Monoclinic Ti2MoZr6N3 from first principles

Ti2MoZr6N3 was derived from HfZr2N (Immm) by replacing Hf by Mo, then replacing 66.7% of the Mo by Ti in an ordered pattern.

The geometry is from r2SCAN (500 eV cutoff) under symmetry constraints. Values from PBEsol and the machine-learned potential PET-OMat-S follow a separate relaxation.

Computing times, on virtual CPUs of a shared AMD EPYC server
Method | k-points | One run
r2SCAN | 7×7×4 | 2.1 min on 1 CPU
PBEsol | 7×7×4 | 78 s on 1 CPU
PET-OMat-S | n/a | under 1 s on 1 CPU
PBEsol+DMFT (w2dynamics) | 8×8×4 | not given
One run is the wall time to compute the 12-atom cell from scratch, at fixed geometry with those k-points, plus any analysis of its bands, orbitals and charges, which differs between methods. DMFT's k-points and times are for primitive cells, which can have fewer atoms, and one run covers its bands and all the iterations of its loop.

The density of states is a broadened average over interpolated bands, and can be 20% or more from the value at the Fermi level itself.

Formation energy (eV/atom): r2SCAN gives −0.955, PBEsol gives −0.954, PET-OMat-S gives −0.862
Volume per atom (Å³): r2SCAN gives 16.87, PBEsol gives 16.38, PET-OMat-S gives 16.86
Bulk modulus (GPa): PBEsol gives 153, PET-OMat-S gives 133
Density of states within 0.4 eV of E_F (states/eV per atom): r2SCAN gives 0.71, PBEsol gives 0.75
Shear modulus (GPa): PBEsol gives 63, PET-OMat-S gives 55
Debye temperature from elasticity (K): PBEsol gives 407, PET-OMat-S gives 382

It has no band gap in r2SCAN, and the states at the Fermi level are mainly Zr d and Ti d. Dynamical mean-field theory (PBEsol+DMFT in w2dynamics; U = 3.7 eV and J = 0.53 eV on Mo d; U = 4.6 eV and J = 0.57 eV on Ti d; a static U of 6 eV on N p) describes the paramagnet at 600 K. Such results depend on U and J, and some true Mott insulators stay metals. The paramagnet is a Fermi liquid. It has a mass enhancement of 1.1 and no large unscreened d moment.

At 0 K, r2SCAN finds no imaginary vibration at the zone centre. Its r2SCAN energy of mixing from MoZr2N and TiZr2N in the Immm structure is −12 meV/atom.

The crystal is monoclinic (C2/m). Its primitive cell in fractional coordinates:
a, b, c = 5.235, 5.679, 7.751 Å; α, β, γ = 86.22°, 98.21°, 117.45°
N 0.6667 0 0.8333
N 0.0077 0 0.5029
N 0.3256 0 0.1638
Zr 0.9764 0.3046 0.6615
Zr 0.3201 0.3068 0.3333
Zr 0.6616 0.3046 0.0051
Zr 0.357 0.6954 0.0051
Zr 0.6717 0.6954 0.6615
Zr 0.0133 0.6932 0.3333
Ti 0.005 0 0.9979
Ti 0.3283 0 0.6688
Mo 0.6667 0 0.3333